Cs2NaSbSe4 (I-42m)

Cs2NaSbSe4 was derived from K2NaNbSe4 (I-42m) by replacing K by Cs, then replacing Nb by Sb.

Our DFT code relaxed the cell in r2SCAN, with our DFT code's soft PAW datasets, plane waves to 500 eV, Gaussian smearing of 0.02 eV. That geometry also served for the hybrid HSE06 (our DFT code). A copy was also relaxed with PBEsol (our DFT code) and LDA+SOC (VASP).

Computing times, on virtual CPUs of a shared AMD EPYC server
Method | k-points | One run
r2SCAN (our DFT code) | 4×4×4 | 52 s on 1 CPU
PBEsol (our DFT code) | 4×4×4 | 38 s on 1 CPU
LDA+SOC (VASP) | 4×4×4 | not given
HSE06 (our DFT code) | 3×3×3 | 60 s on 2 CPUs
One run is the wall time to compute the 8-atom cell from scratch, at fixed geometry with those k-points, plus any analysis of its bands, orbitals and charges, which differs between methods.

Band gap (eV): r2SCAN gives 2.07, HSE06 gives 2.71, PBEsol gives 1.59, LDA+SOC gives 1.28
Formation energy (eV/atom): r2SCAN gives −1.004, PBEsol gives −0.808
Volume per atom (Å³): r2SCAN gives 35.91, PBEsol gives 34.14, LDA+SOC gives 32.09
Mean static permittivity: r2SCAN gives 7.2, PBEsol gives 8.1
Bulk modulus (GPa): PBEsol gives 15
Harmonic-mean electron mass (m_e): r2SCAN gives 0.914, PBEsol gives 0.730
Mean electronic permittivity: r2SCAN gives 4.17, PBEsol gives 4.93
Shear modulus (GPa): PBEsol gives 5
Debye temperature from elasticity (K): PBEsol gives 112

In r2SCAN the gap is direct; the valence edge is mainly Se p; the conduction edge is mainly Se p and Sb s.

At 0 K, r2SCAN finds no imaginary vibration at the zone centre.

The crystal is tetragonal (I-42m). Its primitive cell in extended XYZ format, in Å:
8
Lattice="-4.3644 4.3644 3.7706 4.3644 -4.3644 3.7706 4.3644 4.3644 -3.7706" pbc="T T T"
Na 0 0 0
Cs 4.364 0 0
Cs 0 4.364 0
Se -1.396 1.396 2.232
Se 1.396 1.396 5.309
Se 1.396 -1.396 2.232
Se 2.968 2.968 1.538
Sb 0 0 3.771

Sb has 4 Se at 2.50 Å.